Relaxed structures: MoSeTe

Sheets with different numbers of (100) layers were taken from layered MoSeTe, stacked as in the bulk. Indices refer to the conventional cell of the ordered crystal (C2/m). On the hexagonal axes of the simpler crystal in which Se and Te aren't told apart, (100) is of the type {0001}. Each sheet stands free in vacuum, and its atoms and in-plane lattice relaxed.

MoSeTe (C2/m), relaxed in PBE+D3(BJ) (VASP):
{"group": "C2/m", "cell": {"a": 27.183, "b": 3.389, "c": 5.853, "beta": 101.13}, "sites": [["Mo", "4i", 0.1244, 0, 0.4488], ["Mo", "4i", 0.1251, 0.5, 0.9692], ["Se", "4i", 0.0623, 0.5, 0.2364], ["Se", "4i", 0.1872, 0.5, 0.3514], ["Te", "4i", 0.056, 0, 0.7311], ["Te", "4i", 0.1935, 0, 0.8507]]}

A sheet of MoSeTe (C2/m), 1 layer, relaxed in PBE+D3(BJ) (VASP):
6
Lattice="5.8585 0 0 0 3.3942 0 0 0 16.6667" pbc="T T F"
Te 3.978 0 6.492
Se 1.066 1.697 6.673
Mo 1.981 0 8.334
Mo 5.015 1.697 8.334
Se 1.066 1.697 9.994
Te 3.978 0 10.175

A sheet of MoSeTe (C2/m), 2 layers, relaxed in PBE+D3(BJ) (VASP):
12
Lattice="5.8575 0 0 0 3.3909 0 0 0 23.3482" pbc="T T F"
Te 3.973 0 6.485
Se 1.057 1.695 6.658
Mo 1.969 0 8.317
Mo 5.014 1.695 8.326
Se 1.066 1.695 9.989
Te 3.964 0 10.155
Te 5.124 1.695 13.193
Se 2.165 0 13.359
Mo 4.074 0 15.022
Mo 1.261 1.695 15.031
Se 2.173 0 16.69
Te 5.115 1.695 16.863
